Relaxed structures: WB4

In WB4, every W atom was replaced by Nb, Mo or Ta. Each began in the structure of WB4, and the atoms and the lattice relaxed within its symmetry.

WB4 (P63/mmc), relaxed in LDA (ABINIT):
{"group": "P6_3/mmc", "cell": {"a": 2.915, "c": 10.887}, "sites": [["B", "4f", "1/3", "2/3", 0.0453], ["B", "4f", "1/3", "2/3", 0.6113], ["W", "2c", "1/3", "2/3", 0.25]]}

WB4 (P63/mmc), relaxed in TM (VASP):
{"group": "P6_3/mmc", "cell": {"a": 2.93, "c": 10.978}, "sites": [["B", "4f", "1/3", "2/3", 0.0453], ["B", "4f", "1/3", "2/3", 0.6112], ["W", "2c", "1/3", "2/3", 0.25]]}

NbB4 (P63/mmc), relaxed in PBEsol (VASP):
{"group": "P6_3/mmc", "cell": {"a": 2.961, "c": 11.398}, "sites": [["B", "4f", "1/3", "2/3", 0.0441], ["B", "4f", "1/3", "2/3", 0.606], ["Nb", "2c", "1/3", "2/3", 0.25]]}

NbB4 (P63/mmc), relaxed in LDA (ABINIT):
{"group": "P6_3/mmc", "cell": {"a": 2.943, "c": 11.329}, "sites": [["B", "4f", "1/3", "2/3", 0.044], ["B", "4f", "1/3", "2/3", 0.6055], ["Nb", "2c", "1/3", "2/3", 0.25]]}

NbB4 (P63/mmc), relaxed in TM (VASP):
{"group": "P6_3/mmc", "cell": {"a": 2.955, "c": 11.433}, "sites": [["B", "4f", "1/3", "2/3", 0.0438], ["B", "4f", "1/3", "2/3", 0.6056], ["Nb", "2c", "1/3", "2/3", 0.25]]}

MoB4 (P63/mmc), relaxed in r2SCAN (VASP):
{"group": "P6_3/mmc", "cell": {"a": 2.947, "c": 10.96}, "sites": [["B", "4f", "1/3", "2/3", 0.0449], ["B", "4f", "1/3", "2/3", 0.6115], ["Mo", "2c", "1/3", "2/3", 0.25]]}

MoB4 (P63/mmc), relaxed in PBEsol (VASP):
{"group": "P6_3/mmc", "cell": {"a": 2.929, "c": 10.946}, "sites": [["B", "4f", "1/3", "2/3", 0.0448], ["B", "4f", "1/3", "2/3", 0.6119], ["Mo", "2c", "1/3", "2/3", 0.25]]}

MoB4 (P63/mmc), relaxed in LDA (ABINIT):
{"group": "P6_3/mmc", "cell": {"a": 2.91, "c": 10.878}, "sites": [["B", "4f", "1/3", "2/3", 0.0447], ["B", "4f", "1/3", "2/3", 0.6115], ["Mo", "2c", "1/3", "2/3", 0.25]]}

MoB4 (P63/mmc), relaxed in TM (VASP):
{"group": "P6_3/mmc", "cell": {"a": 2.924, "c": 10.974}, "sites": [["B", "4f", "1/3", "2/3", 0.0448], ["B", "4f", "1/3", "2/3", 0.6114], ["Mo", "2c", "1/3", "2/3", 0.25]]}

TaB4 (P63/mmc), relaxed in PBEsol (VASP):
{"group": "P6_3/mmc", "cell": {"a": 2.958, "c": 11.388}, "sites": [["B", "4f", "1/3", "2/3", 0.0441], ["B", "4f", "1/3", "2/3", 0.6061], ["Ta", "2c", "1/3", "2/3", 0.25]]}

TaB4 (P63/mmc), relaxed in LDA (ABINIT):
{"group": "P6_3/mmc", "cell": {"a": 2.935, "c": 11.289}, "sites": [["B", "4f", "1/3", "2/3", 0.0442], ["B", "4f", "1/3", "2/3", 0.606], ["Ta", "2c", "1/3", "2/3", 0.25]]}

TaB4 (P63/mmc), relaxed in TM (VASP):
{"group": "P6_3/mmc", "cell": {"a": 2.951, "c": 11.409}, "sites": [["B", "4f", "1/3", "2/3", 0.0439], ["B", "4f", "1/3", "2/3", 0.6059], ["Ta", "2c", "1/3", "2/3", 0.25]]}
